Computed properties of Sc5SbAs4 (Immm)

Sc5SbAs4 was built from Sc5SbBi4 (Immm) by replacing Bi by As.

r2SCAN: meta-GGA DFT (our DFT code), gave the structure
PBEsol: plane-wave DFT (our DFT code), relaxed for itself
PET-OMAD-S: machine-learned potential, relaxed for itself
vdW-DF3-opt1: plane-wave DFT (Quantum ESPRESSO), relaxed for itself

Computing times, on virtual CPUs of a shared AMD EPYC server
Method | k-points | One run
r2SCAN (our DFT code) | 8×8×8 | 2.1 min on 1 CPU
PBEsol (our DFT code) | 8×8×8 | 85 s on 1 CPU
vdW-DF3-opt1 (Quantum ESPRESSO) | 8×8×8 | not given
r2SCAN+rVV10 (our DFT code) | 8×8×8 | 71 s on 1 CPU
HSE06 (our DFT code) | 8×8×8 | 52 s on 16 CPUs
PET-OMAD-S | n/a | under 1 s on 1 CPU
One run is the wall time to compute the 10-atom cell from scratch, at fixed geometry with those k-points, plus any analysis of its bands, orbitals and charges, which differs between methods.

vdW-DF3-opt1 is a nonlocal van der Waals functional of the third generation, whose exchange and kernel were fitted together to molecular dimers. The density of states is a broadened average over interpolated bands, and can be 20% or more from the value at the Fermi level itself.

The crystal is orthorhombic, Immm (No. 71), with a = 3.913 Å, b = 5.577 Å, c = 19.699 Å. Its sites are Sc 2a (0, 0, 0), 4i (0, 0, 0.1987), 4i (0, 0, 0.3916); Sb 2d (0, 1/2, 0); As 4j (1/2, 0, 0.1007), 4j (0, 1/2, 0.2032).

At 0 K, r2SCAN finds no imaginary vibration at the zone centre.

Formation energy (eV/atom): r2SCAN gives −1.497, PBEsol gives −1.310, PET-OMAD-S gives −1.313, vdW-DF3-opt1 gives −1.342
Volume per atom (Å³): r2SCAN gives 21.49, PBEsol gives 20.72, PET-OMAD-S gives 20.74, vdW-DF3-opt1 gives 20.91
Bulk modulus (GPa): PBEsol gives 87, PET-OMAD-S gives 81
Density of states at E_F (states/eV per atom): r2SCAN gives 0.12, PBEsol gives 0.17, vdW-DF3-opt1 gives 0.16
Shear modulus (GPa): PBEsol gives 51, PET-OMAD-S gives 47
Debye temperature from elasticity (K): PBEsol gives 379, PET-OMAD-S gives 364
Highest phonon at Γ (cm⁻¹): r2SCAN gives 289, PBEsol gives 298, PET-OMAD-S gives 294

It has no band gap in r2SCAN, and the states at the Fermi level are mainly Sc d and As p. It has none in HSE06 either.